Crystal record: NaLaAl7Ga (Cm)

NaLaAl7Ga was derived from NaLaGa8 (C2/m; itself made from SrAl4 by substitution) by replacing 87.5% of the Ga by Al in an ordered pattern.

How was it computed?
Structure relaxed by PBE in the program GPAW. Relaxed separately: the machine-learned potential PET-MAD-S 1.6.

Computing times, on virtual CPUs of a shared server
Method | k-points | One run
PBE (GPAW) | 7×7×4 | 5.5 min on 2 CPUs
PET-MAD-S 1.6 | n/a | under 1 s on 1 CPU
One run is the wall time to compute the 10-atom cell from scratch, at fixed geometry with those k-points, plus any analysis of its bands, orbitals and charges, which differs between methods.

The density of states is a broadened average over interpolated bands, and can be 20% or more from the value at the Fermi level itself.

Where are the atoms?
data_NaLaAl7Ga
_symmetry_space_group_name_H-M 'Cm'
_symmetry_Int_Tables_number 8
_cell_length_a 12.155
_cell_length_b 4.343
_cell_length_c 8.602
_cell_angle_alpha 90
_cell_angle_beta 111.09
_cell_angle_gamma 90
loop_
_atom_site_label
_atom_site_fract_x
_atom_site_fract_y
_atom_site_fract_z
Na1 0.0029 0 0.0006
Al1 0.7524 0 0.1255
Al2 0.2529 0 0.3786
Al3 0.3865 0 0.188
Al4 0.6138 0 0.3021
Al5 0.7486 0 0.6237
Al6 0.2439 0 0.8713
Al7 0.3874 0 0.7017
Ga1 0.6119 0 0.8084
La1 0.9996 0 0.5001

What does the calculation predict?
Formation energy (eV/atom): PBE gives −0.191, PET-MAD-S 1.6 gives −0.235
Volume per atom (Å³): PBE gives 21.18, PET-MAD-S 1.6 gives 20.69
Bulk modulus (GPa): PET-MAD-S 1.6 gives 62
Density of states within 0.4 eV of E_F (states/eV per atom): PBE gives 0.35

It has no band gap in PBE.

What is known of its stability?
At 0 K, PET-MAD-S 1.6 finds no imaginary vibration in a supercell of 80 atoms. Its PBE energy of mixing from NaLaGa8 and NaLaAl8 in the C2/m structure is −13 meV/atom.